Relaxed structures: HfZrTi2O8

One point defect at a time was put into HfZrTi2O8: O vacancy (site 5 of 8); Hf-on-Ti antisite (site 2 of 2); Zr interstitial. The perfect cell has 24 atoms. Its lattice was held, and the atoms relaxed.

A neutral O vacancy (site 5 of 8) in HfZrTi2O8 (Pmm2), 24-atom cell, spin-polarized, relaxed in PBE:
23
Lattice="3.9065 3.9255 0 3.9065 -3.9255 0 3.9065 0 -10.2164" pbc="T T T"
Zr 3.907 0.019 -10.094
Zr 7.813 -0.019 -10.094
O 5.86 0 -9.572
O 9.766 0 -9.572
O 3.907 -0.032 -7.948
O 7.813 0.032 -7.948
Ti 5.86 0 -7.514
Ti 9.766 0 -7.514
O 5.876 -1.963 -7.188
O 5.844 1.963 -7.188
O 5.86 0 -5.583
O 9.766 0 -5.583
Ti 5.842 -1.963 -5.248
Ti 5.878 1.963 -5.248
O 3.907 -1.963 -4.818
O 3.907 1.963 -4.823
O 5.842 -1.963 -3.212
O 5.878 1.963 -3.212
Hf 3.907 1.963 -2.736
Hf 3.907 -1.963 -2.645
O 7.813 -0.05 -2.044
O 3.907 0.05 -2.044
O 3.907 -1.963 -0.493

A neutral Hf-on-Ti antisite (site 2 of 2) in HfZrTi2O8 (Pmm2), 24-atom cell, relaxed in PBE:
24
Lattice="3.9065 3.9255 0 3.9065 -3.9255 0 3.9065 0 -10.2164" pbc="T T T"
Zr 3.907 0 -10.109
Zr 7.813 0 -10.109
O 5.86 -0.137 -9.563
O 9.766 0.137 -9.563
O 3.907 0 -7.945
O 7.813 0 -7.945
Ti 5.86 -0.03 -7.592
Ti 9.766 0.03 -7.592
O 5.86 1.963 -7.313
O 5.86 -1.963 -7.222
O 5.86 -0.057 -5.637
O 9.766 0.057 -5.637
Ti 5.86 -1.963 -5.226
Hf 5.86 1.963 -5.23
O 3.968 -1.963 -4.77
O 3.845 1.963 -4.77
O 5.86 -1.963 -3.188
O 5.86 1.963 -3.119
Hf 3.931 -1.963 -2.612
Hf 3.882 1.963 -2.612
O 3.907 0 -2.066
O 7.813 0 -2.066
O 4.033 -1.963 -0.462
O 3.78 1.963 -0.462

A neutral Zr interstitial in HfZrTi2O8 (Pmm2), 24-atom cell, spin-polarized, relaxed in PBE:
25
Lattice="3.9065 3.9255 0 3.9065 -3.9255 0 3.9065 0 -10.2164" pbc="T T T"
Zr 4.028 -0.215 -9.944
Zr 7.692 -0.215 -9.944
O 9.766 -0.326 -9.706
O 5.86 0.432 -9.512
O 3.902 -0.057 -7.866
O 7.817 -0.057 -7.866
O 5.86 -1.968 -7.509
Ti 5.86 0.014 -7.42
Ti 9.766 0.006 -7.445
O 5.86 1.963 -7.203
Ti 5.86 -1.947 -5.569
O 5.86 0.026 -5.48
O 9.766 -0.008 -5.5
Ti 5.86 1.969 -5.342
O 4.005 -1.958 -4.834
O 3.808 1.968 -4.834
O 5.86 1.927 -3.174
Hf 3.955 -1.862 -2.808
Hf 3.859 2.063 -2.808
O 5.86 -1.271 -2.647
O 3.668 0.086 -2.127
O 8.052 0.086 -2.127
Zr 5.86 0.525 -1.502
O 3.466 -2.106 -0.482
O 4.347 1.819 -0.482
